Relaxed structures: GdYSb2

In GdYSb2, one Gd atom in 7 was replaced by Ca, Zr or Ce. All runs used one cell of 28 atoms, in which the atoms and the lattice relaxed.

Ca substituting for Gd in GdYSb2 (R-3m), 1 in 7, spin-polarized, relaxed in PBE:
{"group": "R-3", "cell": {"a": 11.695, "c": 21.637}, "sites": [["Ca", "3a", 0, 0, 0], ["Gd", "18f", 0.0483, 0.2392, 0.6666], ["Sb", "6c", 0, 0, 0.2492], ["Sb", "18f", 0.0473, 0.2375, 0.4173], ["Sb", "18f", 0.0484, 0.2415, 0.9152], ["Y", "3b", 0, 0, 0.5], ["Y", "18f", 0.0478, 0.2372, 0.166]]}

Zr substituting for Gd in GdYSb2 (R-3m), 1 in 7, spin-polarized, relaxed in PBE:
{"group": "R-3", "cell": {"a": 11.605, "c": 21.474}, "sites": [["Gd", "18f", 0.0492, 0.8103, 0.6668], ["Sb", "6c", 0, 0, 0.249], ["Sb", "18f", 0.044, 0.8155, 0.9181], ["Sb", "18f", 0.0488, 0.8098, 0.4174], ["Y", "3b", 0, 0, 0.5], ["Y", "18f", 0.0442, 0.8053, 0.1677], ["Zr", "3a", 0, 0, 0]]}
